Relaxed structures: SnAu2SbBi2

Hydrostatic pressure was applied to SnAu2SbBi2. The atoms and the lattice relaxed at each pressure.

SnAu2SbBi2 (Cm), relaxed in HSE06 (doubtful: it relaxed to a cell whose proportions differ from the given one's by over 8%):
{"group": "Cm", "cell": {"a": 7.782, "b": 4.459, "c": 9.918, "beta": 104.31}, "sites": [["Au", "2a", 0.0044, 0, 0.0194], ["Au", "2a", 0.4968, 0, 0.4841], ["Bi", "2a", 0.1268, 0.5, 0.8765], ["Bi", "2a", 0.3728, 0.5, 0.6217], ["Sb", "2a", 0.3712, 0, 0.1279], ["Sn", "2a", 0.128, 0, 0.3704]]}

SnAu2SbBi2 (Cm), at 1 GPa, relaxed in PBEsol:
{"group": "Cm", "cell": {"a": 7.903, "b": 4.59, "c": 9.208, "beta": 107.89}, "sites": [["Au", "2a", 0.0083, 0.5, 0.5224], ["Au", "2a", 0.4909, 0.5, 0.9749], ["Bi", "2a", 0.1228, 0, 0.3736], ["Bi", "2a", 0.3783, 0, 0.1301], ["Sb", "2a", 0.1206, 0.5, 0.8695], ["Sn", "2a", 0.3791, 0.5, 0.6294]]}

SnAu2SbBi2 (Cm), at 1 GPa, relaxed in HSE06:
{"group": "Cm", "cell": {"a": 7.87, "b": 4.484, "c": 9.578, "beta": 104.64}, "sites": [["Au", "2a", 0.0043, 0, 0.0214], ["Au", "2a", 0.4969, 0, 0.4826], ["Bi", "2a", 0.1273, 0.5, 0.8733], ["Bi", "2a", 0.3724, 0.5, 0.624], ["Sb", "2a", 0.3688, 0, 0.1283], ["Sn", "2a", 0.1303, 0, 0.3704]]}

SnAu2SbBi2 (Cm), at 2 GPa, relaxed in PBEsol:
{"group": "Cm", "cell": {"a": 8.049, "b": 4.7, "c": 8.805, "beta": 109.74}, "sites": [["Au", "2a", 0.0087, 0.5, 0.5207], ["Au", "2a", 0.4905, 0.5, 0.9767], ["Bi", "2a", 0.1225, 0, 0.3727], ["Bi", "2a", 0.378, 0, 0.1314], ["Sb", "2a", 0.1204, 0.5, 0.8724], ["Sn", "2a", 0.3798, 0.5, 0.6261]]}

SnAu2SbBi2 (Cm), at 3 GPa, relaxed in PBEsol:
{"group": "Cm", "cell": {"a": 8.217, "b": 4.814, "c": 8.34, "beta": 110.04}, "sites": [["Au", "2a", 0.0052, 0.5, 0.5157], ["Au", "2a", 0.4942, 0.5, 0.9831], ["Bi", "2a", 0.1235, 0, 0.3749], ["Bi", "2a", 0.3775, 0, 0.1284], ["Sb", "2a", 0.1239, 0.5, 0.8752], ["Sn", "2a", 0.3757, 0.5, 0.6226]]}

SnAu2SbBi2 (Cm), at 3 GPa, relaxed in HSE06 (doubtful: it relaxed to a cell whose proportions differ from the given one's by over 8%):
{"group": "Cm", "cell": {"a": 8.147, "b": 4.631, "c": 8.746, "beta": 106.5}, "sites": [["Au", "2a", 0.0093, 0, 0.0238], ["Au", "2a", 0.4919, 0, 0.4795], ["Bi", "2a", 0.1249, 0.5, 0.8684], ["Bi", "2a", 0.3729, 0.5, 0.6272], ["Sb", "2a", 0.3746, 0, 0.1278], ["Sn", "2a", 0.1264, 0, 0.3733]]}

SnAu2SbBi2 (Cm), at 4 GPa, relaxed in PBEsol:
{"group": "Cm", "cell": {"a": 8.18, "b": 4.799, "c": 8.316, "beta": 110.06}, "sites": [["Au", "2a", 0.0051, 0.5, 0.5158], ["Au", "2a", 0.4943, 0.5, 0.9831], ["Bi", "2a", 0.1233, 0, 0.3748], ["Bi", "2a", 0.3778, 0, 0.1285], ["Sb", "2a", 0.1237, 0.5, 0.8752], ["Sn", "2a", 0.3758, 0.5, 0.6226]]}

SnAu2SbBi2 (Cm), at 4 GPa, relaxed in HSE06 (doubtful: it relaxed to a cell whose proportions differ from the given one's by over 8%):
{"group": "Cm", "cell": {"a": 8.147, "b": 4.621, "c": 8.666, "beta": 106.57}, "sites": [["Au", "2a", 0.0088, 0, 0.0232], ["Au", "2a", 0.4923, 0, 0.4798], ["Bi", "2a", 0.1249, 0.5, 0.8681], ["Bi", "2a", 0.3729, 0.5, 0.6275], ["Sb", "2a", 0.374, 0, 0.1278], ["Sn", "2a", 0.1271, 0, 0.3736]]}
